Relaxed structures: NiAlF5

Biaxial strain was applied to NiAlF5 in the (001) plane. Positive strain is tensile. Indices refer to the conventional cell of the ordered crystal (Immm). The atoms and the rest of the lattice relaxed, so that the only stress is the imposed one.

NiAlF5 (C2/m), spin-polarized, relaxed in PBEsol+U (SIESTA):
{"group": "C2/m", "cell": {"a": 7.074, "b": 7.425, "c": 3.528, "beta": 119.9}, "sites": [["Al", "2b", 0, 0.5, 0], ["F", "2d", 0, 0.5, 0.5], ["F", "4g", 0, 0.2584, 0], ["F", "4i", 0.1984, 0, 0.6985], ["Ni", "2a", 0, 0, 0]]}

NiAlF5 (C2/m), -1.6% biaxial strain in the (001) plane, spin-polarized, relaxed in PBEsol (VASP):
{"group": "C2/m", "cell": {"a": 6.936, "b": 7.406, "c": 3.444, "beta": 119.76}, "sites": [["Al", "2b", 0, 0.5, 0], ["F", "2d", 0, 0.5, 0.5], ["F", "4g", 0, 0.2579, 0], ["F", "4i", 0.1968, 0, 0.697], ["Ni", "2a", 0, 0, 0]]}

NiAlF5 (C2/m), -1.6% biaxial strain in the (001) plane, spin-polarized, relaxed in PBEsol+U (SIESTA):
{"group": "C2/m", "cell": {"a": 6.959, "b": 7.441, "c": 3.472, "beta": 119.9}, "sites": [["Al", "2b", 0, 0.5, 0], ["F", "2d", 0, 0.5, 0.5], ["F", "4g", 0, 0.2585, 0], ["F", "4i", 0.1971, 0, 0.6971], ["Ni", "2a", 0, 0, 0]]}

NiAlF5 (C2/m), -0.8% biaxial strain in the (001) plane, spin-polarized, relaxed in PBEsol (VASP):
{"group": "C2/m", "cell": {"a": 6.992, "b": 7.393, "c": 3.472, "beta": 119.76}, "sites": [["Al", "2b", 0, 0.5, 0], ["F", "2d", 0, 0.5, 0.5], ["F", "4g", 0, 0.2578, 0], ["F", "4i", 0.1976, 0, 0.6977], ["Ni", "2a", 0, 0, 0]]}

NiAlF5 (C2/m), -0.8% biaxial strain in the (001) plane, spin-polarized, relaxed in PBEsol+U (SIESTA):
{"group": "C2/m", "cell": {"a": 7.016, "b": 7.432, "c": 3.5, "beta": 119.9}, "sites": [["Al", "2b", 0, 0.5, 0], ["F", "2d", 0, 0.5, 0.5], ["F", "4g", 0, 0.2584, 0], ["F", "4i", 0.1977, 0, 0.6976], ["Ni", "2a", 0, 0, 0]]}

NiAlF5 (C2/m), +0.8% biaxial strain in the (001) plane, spin-polarized, relaxed in PBEsol (VASP):
{"group": "C2/m", "cell": {"a": 7.105, "b": 7.369, "c": 3.528, "beta": 119.76}, "sites": [["Al", "2b", 0, 0.5, 0], ["F", "2d", 0, 0.5, 0.5], ["F", "4g", 0, 0.2577, 0], ["F", "4i", 0.1993, 0, 0.6995], ["Ni", "2a", 0, 0, 0]]}

NiAlF5 (C2/m), +0.8% biaxial strain in the (001) plane, spin-polarized, relaxed in PBEsol+U (SIESTA):
{"group": "C2/m", "cell": {"a": 7.129, "b": 7.416, "c": 3.556, "beta": 119.9}, "sites": [["Al", "2b", 0, 0.5, 0], ["F", "2d", 0, 0.5, 0.5], ["F", "4g", 0, 0.2584, 0], ["F", "4i", 0.1992, 0, 0.6993], ["Ni", "2a", 0, 0, 0]]}

NiAlF5 (C2/m), +1.6% biaxial strain in the (001) plane, spin-polarized, relaxed in PBEsol (VASP):
{"group": "C2/m", "cell": {"a": 7.161, "b": 7.357, "c": 3.556, "beta": 119.76}, "sites": [["Al", "2b", 0, 0.5, 0], ["F", "2d", 0, 0.5, 0.5], ["F", "4g", 0, 0.2576, 0], ["F", "4i", 0.2002, 0, 0.7004], ["Ni", "2a", 0, 0, 0]]}

NiAlF5 (C2/m), +1.6% biaxial strain in the (001) plane, spin-polarized, relaxed in PBEsol+U (SIESTA):
{"group": "C2/m", "cell": {"a": 7.185, "b": 7.407, "c": 3.584, "beta": 119.9}, "sites": [["Al", "2b", 0, 0.5, 0], ["F", "2d", 0, 0.5, 0.5], ["F", "4g", 0, 0.2583, 0], ["F", "4i", 0.2002, 0, 0.7002], ["Ni", "2a", 0, 0, 0]]}

NiAlF5 (C2/m), +1.6% biaxial strain in the (001) plane, other dimensions held, spin-polarized, relaxed in PBEsol (VASP):
{"group": "C2/m", "cell": {"a": 7.161, "b": 7.381, "c": 3.556, "beta": 119.76}, "sites": [["Al", "2b", 0, 0.5, 0], ["F", "2d", 0, 0.5, 0.5], ["F", "4g", 0, 0.2576, 0], ["F", "4i", 0.2002, 0, 0.7004], ["Ni", "2a", 0, 0, 0]]}

NiAlF5 (C2/m), +1.6% biaxial strain in the (001) plane, other dimensions held, spin-polarized, relaxed in PBEsol+U (SIESTA):
{"group": "C2/m", "cell": {"a": 7.185, "b": 7.425, "c": 3.584, "beta": 119.9}, "sites": [["Al", "2b", 0, 0.5, 0], ["F", "2d", 0, 0.5, 0.5], ["F", "4g", 0, 0.2583, 0], ["F", "4i", 0.2002, 0, 0.7002], ["Ni", "2a", 0, 0, 0]]}
